Relaxed structures: RbEuAsS3

In RbEuAsS3, one Rb atom in 4 was replaced by Na, Sr or Ba. All runs used one cell of 24 atoms, in which the atoms and the lattice relaxed.

RbEuAsS3 (P21/c), spin-polarized, relaxed in HSE06:
{"group": "P2_1/c", "cell": {"a": 9.254, "b": 8.432, "c": 8.901, "beta": 103.85}, "sites": [["As", "4e", 0.2818, 0.0486, 0.6525], ["Eu", "4e", 0.4394, 0.7178, 0.4716], ["Rb", "4e", 0.0936, 0.0722, 0.2341], ["S", "4e", 0.1739, 0.6821, 0.0741], ["S", "4e", 0.2526, 0.0797, 0.8925], ["S", "4e", 0.4724, 0.018, 0.2822]]}

RbEuAsS3 (P21/c), spin-polarized, relaxed in HISS:
{"group": "P2_1/c", "cell": {"a": 9.169, "b": 8.426, "c": 8.863, "beta": 104.32}, "sites": [["As", "4e", 0.2801, 0.048, 0.6508], ["Eu", "4e", 0.4384, 0.718, 0.4702], ["Rb", "4e", 0.0941, 0.0748, 0.2322], ["S", "4e", 0.1723, 0.6819, 0.0742], ["S", "4e", 0.2516, 0.0798, 0.8898], ["S", "4e", 0.4733, 0.0179, 0.2828]]}

Na substituting for Rb in RbEuAsS3 (P21/c), 1 in 4, spin-polarized, relaxed in PBEsol:
24
Lattice="-0.036 8.0197 -0.0243 -2.3114 -0.0159 8.2971 9.0214 -0.0405 0.0452" pbc="T T T"
Eu 5 1.73 0.26
S 1.465 5.575 0.7
S 6.652 7.426 0.906
As 2.202 3.496 1.119
S 4.331 4.06 1.864
Rb 7.627 4.523 2.219
S 3.712 0.075 2.34
Na -0.062 0.637 2.306
As 5.81 7.565 3.002
S 1.356 3.026 3.16
S 6.58 1.556 3.737
Eu 2.676 5.687 3.719
S 0.055 6.632 4.416
Eu 3.872 2.2 4.453
S 5.205 4.751 4.963
As 1.005 0.456 5.397
S 3.077 7.74 5.928
Rb -0.94 3.486 6.019
S 2.287 3.793 6.425
Rb 6.394 7.433 6.516
As 4.412 4.46 7.041
S 0.244 0.544 7.51
S 5.293 2.497 7.678
Eu 1.833 6.213 8.14

Na substituting for Rb in RbEuAsS3 (P21/c), 1 in 4, spin-polarized, relaxed in HSE06:
24
Lattice="-0.099 8.3509 -0.0421 -2.4118 -0.0163 8.6047 9.2428 -0.1123 -0.0007" pbc="T T T"
Eu 5.121 1.757 0.211
S 1.487 5.66 0.695
S 6.776 7.747 0.992
As 2.233 3.624 1.161
S 4.341 4.156 1.875
Rb 7.774 4.713 2.213
S 3.838 0.021 2.391
Na -0.171 0.75 2.594
As 5.849 7.882 3.027
S 1.334 3.181 3.16
S 6.659 1.51 3.825
Eu 2.7 5.9 3.847
Eu 3.893 2.256 4.531
S 0.037 6.957 4.569
S 5.275 4.849 5.186
As 1.063 0.391 5.588
S 3.049 8.028 6.089
Rb -1.027 3.549 6.269
S 2.332 3.928 6.646
Rb 6.426 7.669 6.683
As 4.441 4.568 7.223
S 0.236 0.482 7.644
S 5.332 2.656 7.91
Eu 1.787 6.436 8.416

Na substituting for Rb in RbEuAsS3 (P21/c), 1 in 4, spin-polarized, relaxed in HISS:
24
Lattice="-0.0876 8.3519 -0.0377 -2.4182 -0.0151 8.5731 9.1535 -0.1 -0.0327" pbc="T T T"
Eu 5.071 1.769 0.211
S 1.462 5.662 0.674
S 6.712 7.757 0.988
As 2.207 3.645 1.138
S 4.296 4.173 1.849
Rb 7.685 4.745 2.19
S 3.787 0.029 2.371
Na -0.16 0.776 2.55
As 5.793 7.892 3.007
S 1.312 3.208 3.118
S 6.588 1.505 3.785
Eu 2.673 5.911 3.82
Eu 3.835 2.257 4.507
S 0.022 6.974 4.55
S 5.217 4.839 5.172
As 1.034 0.393 5.543
S 3.012 8.032 6.049
Rb -1.03 3.513 6.244
S 2.296 3.935 6.618
Rb 6.347 7.649 6.639
As 4.386 4.567 7.193
S 0.209 0.494 7.58
S 5.269 2.669 7.876
Eu 1.748 6.448 8.361

Sr substituting for Rb in RbEuAsS3 (P21/c), 1 in 4, spin-polarized, relaxed in PBEsol:
24
Lattice="0.0011 8.2087 0.085 -2.2071 0.0859 8.2727 8.7908 0.0051 0.1001" pbc="T T T"
Eu 4.928 1.86 0.61
S 1.289 6.034 0.887
S 6.535 7.623 1.045
As 2.052 3.834 1.054
S 4.171 4.346 1.79
Sr 0.435 0.561 2.052
Rb 7.392 4.689 2.265
S 3.671 8.229 2.611
S 1.352 3.162 3.145
As 5.852 7.775 3.206
S 6.415 1.707 3.532
Eu 2.635 5.78 3.868
S 0.036 6.749 4.197
Eu 3.697 2.188 4.65
S 5.16 4.795 4.938
As 0.905 0.139 5.609
Rb -0.775 3.413 5.853
S 3.132 7.89 6.057
S 2.264 4.121 6.513
Rb 6.453 7.622 6.639
As 4.406 4.664 7.044
S 5.19 2.621 7.63
S 0.156 1.196 8.111
Eu 1.667 6.805 8.272

Sr substituting for Rb in RbEuAsS3 (P21/c), 1 in 4, spin-polarized, relaxed in HISS:
24
Lattice="0.0132 8.4934 -0.1034 -2.2139 -0.1077 8.6149 8.8915 0.0156 0.1236" pbc="T T T"
Eu 4.736 1.877 0.316
S 1.323 5.852 0.709
S 6.688 7.999 0.946
As 2.242 3.912 1.174
S 4.306 4.497 1.854
Sr 0.497 0.551 2.024
Rb 7.474 4.827 2.388
S 3.775 0.05 2.645
As 5.936 8.073 3.035
S 1.421 3.288 3.149
S 6.646 1.554 3.815
Eu 2.835 5.97 4.037
S 0.191 7.112 4.238
Eu 3.874 2.242 4.77
S 5.303 4.864 5.311
As 0.955 0.373 5.434
S 2.939 8.225 6.179
Rb -0.854 3.24 6.366
Rb 6.464 7.705 6.613
S 2.3 4.145 6.679
As 4.409 4.61 7.325
S 5.127 2.6 7.881
S -0.031 0.541 8.246
Eu 1.734 6.708 8.486

Ba substituting for Rb in RbEuAsS3 (P21/c), 1 in 4, spin-polarized, relaxed in PBEsol:
24
Lattice="0.0122 8.2629 0.1319 -2.2322 0.133 8.3745 8.8074 0.0206 0.0824" pbc="T T T"
Eu 4.885 1.967 0.697
S 1.247 6.017 0.768
S 6.449 7.717 1.057
As 2.108 3.942 1.167
S 4.212 4.537 1.861
Ba 0.417 0.65 1.978
Rb 7.404 4.782 2.332
S 3.584 0.075 2.554
As 5.773 7.855 3.221
S 1.394 3.319 3.272
S 6.324 1.723 3.591
Eu 2.709 5.854 4.024
S 0.074 6.768 4.262
Eu 3.653 2.193 4.791
S 5.183 4.76 5.063
As 0.945 0.136 5.604
Rb -0.756 3.487 5.984
S 3.173 7.882 6.123
Rb 6.474 7.699 6.634
S 2.299 4.182 6.686
As 4.456 4.689 7.184
S 5.165 2.621 7.803
S 0.237 1.204 8.048
Eu 1.637 6.94 8.363
